ZnIn2 (Cmmm)

ZnIn2 was derived from MgIn2 (P2/m) by replacing Mg by Zn.

Method
r2SCAN: meta-GGA DFT, gave the structure
PBEsol: plane-wave DFT, relaxed for itself

Computing times, on virtual CPUs of a shared AMD EPYC server
Method | k-points | One run
r2SCAN | 9×9×9 | 75 s on 1 CPU
PBEsol | 9×9×9 | 39 s on 1 CPU
r2SCAN+D3(BJ) | 9×9×9 | 63 s on 1 CPU
HSE06 | 7×7×7 | 47 s on 6 CPUs
HISS | 7×7×7 | 60 s on 6 CPUs
One run is the wall time to compute the 6-atom cell from scratch, at fixed geometry with those k-points, plus any analysis of its bands, orbitals and charges, which differs between methods.

A machine-learned potential finds that this structure, once disturbed, distorts and gains at least 27 meV per atom. The plasma energy is the unscreened one, from the bands' slopes on the Fermi surface, which was sampled on a fine grid of its own, and not on the k-mesh. It is not the plasmon's energy, which is shifted by transitions between bands. Among metals that have been measured, Drude fits to optical data mostly come within 10% of such values for simple and noble metals. They are up to about 40% lower for transition metals and their compounds, and lower still for strongly correlated ones. The mean over directions is a root mean square. The product ρλ of resistivity and mean free path follows from the Fermi surface alone, which was sampled on a fine grid of its own, and not on the k-mesh. It assumes one mean free path λ for all electrons, and gives neither ρ nor λ by itself. The smaller it is, the less resistivity a thin film's or wire's surfaces add. As a guide to real films it is rough: among metals that have been measured, fits to resistivity against thickness match it for some, and are larger for most, at times tenfold. The mean over directions is a harmonic one.

Structure
The crystal is orthorhombic (Cmmm). Its primitive cell in POSCAR format:
ZnIn2
1.0
4.9329 0 -0.0679
0 4.2117 0
-2.3777 0 6.4792
Zn In
2 4
Direct
0.3344 0 0.6689
0.6656 0 0.3311
0 0 0
0.5 0.5 0
0.1776 0.5 0.3552
0.8224 0.5 0.6448

Properties
Property | r2SCAN | PBEsol
Formation energy (eV/atom) | 0.121 | 0.111
Volume per atom (Å³) | 22.32 | 21.87
Drude plasma energy (mean over directions), in eV | 10.47 | 10.40
Resistivity times mean free path, ρλ (mean over directions), in 10⁻¹⁶ Ω m² | 7.04 | 6.83

It has no band gap in r2SCAN, and the states at the Fermi level are mainly In p and In s. It has none in HSE06 or HISS either. The machine-learned potential SevenNet-0 has no result, as it relaxes the crystal to another structure.

Stability
At 0 K, PBEsol finds a vibration that is very soft or unstable. In r2SCAN it is unstable against its elements.